Orthorhombic Sr2LaNbO6 from first principles

This crystal was built from Pb2BiNbO6 (Pmm2; itself made from PbTiO3 by substitution) by replacing Pb by Sn, then replacing Sn by Sr, then replacing Bi by La.

We optimised the atoms and lattice with plane-wave PBEsol in our DFT code, keeping the symmetry. We then ran the hybrid HSE06@PBE (GPAW) on the result. For comparison we relaxed it with the machine-learned potential MACE-MPA-0.

Computing times, on virtual CPUs of a shared Intel Xeon (Granite Rapids) server
Method | k-points | One run
PBEsol (our DFT code) | 7×4×5 | 48 s on 1 CPU
TPSS (VASP) | 7×4×5 | not given
HSE06@PBE (GPAW) | 4×2×3 | not given
MACE-MPA-0 | n/a | 1.1 s on 1 CPU
One run is the wall time to compute the 10-atom cell from scratch, at fixed geometry with those k-points, plus any analysis of its bands, orbitals and charges, which differs between methods.

A machine-learned potential finds that this structure, once disturbed, distorts and gains at least 14 meV per atom.

Band gap (eV): PBEsol gives 2.43, HSE06@PBE gives 3.97
Formation energy (eV/atom): PBEsol gives −2.953, MACE-MPA-0 gives −3.045
Volume per atom (Å³): PBEsol gives 17.11, MACE-MPA-0 gives 18.02
Harmonic-mean electron mass (m_e): PBEsol gives 0.546

In PBEsol the gap is indirect; the valence edge is mainly O p.

At 0 K, PBEsol finds it unstable, with imaginary vibration at the zone centre (down to 52i cm⁻¹).

The crystal is orthorhombic (Pmm2). Its primitive cell in JSON:
{"lattice_angstrom": [[3.9929, 0.0, 0.0], [0.0, 7.8317, 0.0], [0.0, 0.0, 5.4719]], "species": ["O", "O", "O", "O", "O", "O", "Nb", "Sr", "Sr", "La"], "fractional": [[0.5, 0.719, 0.5597], [0.0, 0.0, 0.5508], [0.5, 0.0, 0.9659], [0.5, 0.281, 0.5597], [0.0, 0.5, 0.4816], [0.5, 0.5, 0.076], [0.5, 0.5, 0.4114], [0.0, 0.765, 0.8205], [0.0, 0.235, 0.8205], [0.5, 0.0, 0.3736]]}